Relaxed structures: CoNi2O3

One point defect at a time was put into CoNi2O3: O vacancy (next to 3 Co and 3 Ni); Co vacancy. The perfect cell has 24 atoms. Its lattice was held, and the atoms relaxed.

A neutral Co vacancy in CoNi2O3 (P-3m1), 24-atom cell, spin-polarized, relaxed in PBEsol (VASP):
{"group": "P-3m1", "cell": {"a": 5.744, "c": 7.378}, "sites": [["Co", "3e", 0, 0.5, 0], ["Ni", "2d", "1/3", "2/3", 0.6604], ["Ni", "6i", 0.1628, 0.3257, 0.3273], ["O", "1b", 0, 0, 0.5], ["O", "2d", "1/3", "2/3", 0.1627], ["O", "3f", 0, 0.5, 0.5], ["O", "6i", 0.1779, 0.3558, 0.8168]]}
